Relaxed structures: Y6ScInN8

Biaxial strain was applied to Y6ScInN8 in the (100) plane. Positive strain is tensile. Indices refer to the conventional cell of the ordered crystal (P2/m). The atoms and the rest of the lattice relaxed, so that the only stress is the imposed one.

Y6ScInN8 (P2/m), -0.5% biaxial strain in the (100) plane, relaxed in r2SCAN (VASP):
{"group": "P2/m", "cell": {"a": 5.945, "b": 3.399, "c": 11.183, "beta": 99.72}, "sites": [["In", "1e", 0.5, 0.5, 0], ["N", "2m", 0.1252, 0, 0.3723], ["N", "2m", 0.3688, 0, 0.1182], ["N", "2n", 0.1137, 0.5, 0.8817], ["N", "2n", 0.374, 0.5, 0.6291], ["Sc", "1a", 0, 0, 0], ["Y", "1f", 0, 0.5, 0.5], ["Y", "1g", 0.5, 0, 0.5], ["Y", "2m", 0.2502, 0, 0.7577], ["Y", "2n", 0.2499, 0.5, 0.2433]]}

Y6ScInN8 (P2/m), -0.5% biaxial strain in the (100) plane, relaxed in PBEsol (VASP):
{"group": "P2/m", "cell": {"a": 5.902, "b": 3.374, "c": 11.088, "beta": 99.72}, "sites": [["In", "1e", 0.5, 0.5, 0], ["N", "2m", 0.1253, 0, 0.3724], ["N", "2m", 0.3681, 0, 0.1186], ["N", "2n", 0.1121, 0.5, 0.8815], ["N", "2n", 0.3736, 0.5, 0.6291], ["Sc", "1a", 0, 0, 0], ["Y", "1f", 0, 0.5, 0.5], ["Y", "1g", 0.5, 0, 0.5], ["Y", "2m", 0.25, 0, 0.7579], ["Y", "2n", 0.2502, 0.5, 0.2433]]}

Y6ScInN8 (P2/m), -1% biaxial strain in the (100) plane, relaxed in r2SCAN (VASP):
{"group": "P2/m", "cell": {"a": 5.962, "b": 3.381, "c": 11.127, "beta": 99.59}, "sites": [["In", "1e", 0.5, 0.5, 0], ["N", "2m", 0.1257, 0, 0.3723], ["N", "2m", 0.37, 0, 0.118], ["N", "2n", 0.1123, 0.5, 0.8816], ["N", "2n", 0.3736, 0.5, 0.6291], ["Sc", "1a", 0, 0, 0], ["Y", "1f", 0, 0.5, 0.5], ["Y", "1g", 0.5, 0, 0.5], ["Y", "2m", 0.2497, 0, 0.7579], ["Y", "2n", 0.2504, 0.5, 0.2432]]}

Y6ScInN8 (P2/m), -1% biaxial strain in the (100) plane, relaxed in PBEsol (VASP):
{"group": "P2/m", "cell": {"a": 5.92, "b": 3.357, "c": 11.032, "beta": 99.62}, "sites": [["In", "1e", 0.5, 0.5, 0], ["N", "2m", 0.1258, 0, 0.3724], ["N", "2m", 0.3693, 0, 0.1184], ["N", "2n", 0.1107, 0.5, 0.8814], ["N", "2n", 0.3732, 0.5, 0.6292], ["Sc", "1a", 0, 0, 0], ["Y", "1f", 0, 0.5, 0.5], ["Y", "1g", 0.5, 0, 0.5], ["Y", "2m", 0.2496, 0, 0.7581], ["Y", "2n", 0.2507, 0.5, 0.2433]]}

Y6ScInN8 (P2/m), -1.5% biaxial strain in the (100) plane, relaxed in r2SCAN (VASP):
{"group": "P2/m", "cell": {"a": 5.98, "b": 3.364, "c": 11.07, "beta": 99.48}, "sites": [["In", "1e", 0.5, 0.5, 0], ["N", "2m", 0.1262, 0, 0.3723], ["N", "2m", 0.371, 0, 0.1177], ["N", "2n", 0.111, 0.5, 0.8815], ["N", "2n", 0.3732, 0.5, 0.6291], ["Sc", "1a", 0, 0, 0], ["Y", "1f", 0, 0.5, 0.5], ["Y", "1g", 0.5, 0, 0.5], ["Y", "2m", 0.2493, 0, 0.758], ["Y", "2n", 0.2508, 0.5, 0.2432]]}

Y6ScInN8 (P2/m), -1.5% biaxial strain in the (100) plane, relaxed in PBEsol (VASP):
{"group": "P2/m", "cell": {"a": 5.938, "b": 3.34, "c": 10.976, "beta": 99.52}, "sites": [["In", "1e", 0.5, 0.5, 0], ["N", "2m", 0.1263, 0, 0.3724], ["N", "2m", 0.3703, 0, 0.1181], ["N", "2n", 0.1093, 0.5, 0.8813], ["N", "2n", 0.3729, 0.5, 0.6292], ["Sc", "1a", 0, 0, 0], ["Y", "1f", 0, 0.5, 0.5], ["Y", "1g", 0.5, 0, 0.5], ["Y", "2m", 0.2492, 0, 0.7582], ["Y", "2n", 0.2511, 0.5, 0.2432]]}

Y6ScInN8 (P2/m), -1.5% biaxial strain in the (100) plane, other dimensions held, relaxed in r2SCAN (VASP):
{"group": "P2/m", "cell": {"a": 5.925, "b": 3.364, "c": 11.07, "beta": 99.71}, "sites": [["In", "1e", 0.5, 0.5, 0], ["N", "2m", 0.1255, 0, 0.3722], ["N", "2m", 0.3694, 0, 0.1179], ["N", "2n", 0.1131, 0.5, 0.8819], ["N", "2n", 0.3738, 0.5, 0.6291], ["Sc", "1a", 0, 0, 0], ["Y", "1f", 0, 0.5, 0.5], ["Y", "1g", 0.5, 0, 0.5], ["Y", "2m", 0.2501, 0, 0.7581], ["Y", "2n", 0.2502, 0.5, 0.2432]]}

Y6ScInN8 (P2/m), -1.5% biaxial strain in the (100) plane, other dimensions held, relaxed in PBEsol (VASP):
{"group": "P2/m", "cell": {"a": 5.883, "b": 3.34, "c": 10.976, "beta": 99.69}, "sites": [["In", "1e", 0.5, 0.5, 0], ["N", "2m", 0.1255, 0, 0.3723], ["N", "2m", 0.3688, 0, 0.1183], ["N", "2n", 0.1114, 0.5, 0.8817], ["N", "2n", 0.3734, 0.5, 0.6292], ["Sc", "1a", 0, 0, 0], ["Y", "1f", 0, 0.5, 0.5], ["Y", "1g", 0.5, 0, 0.5], ["Y", "2m", 0.2499, 0, 0.7582], ["Y", "2n", 0.2505, 0.5, 0.2432]]}
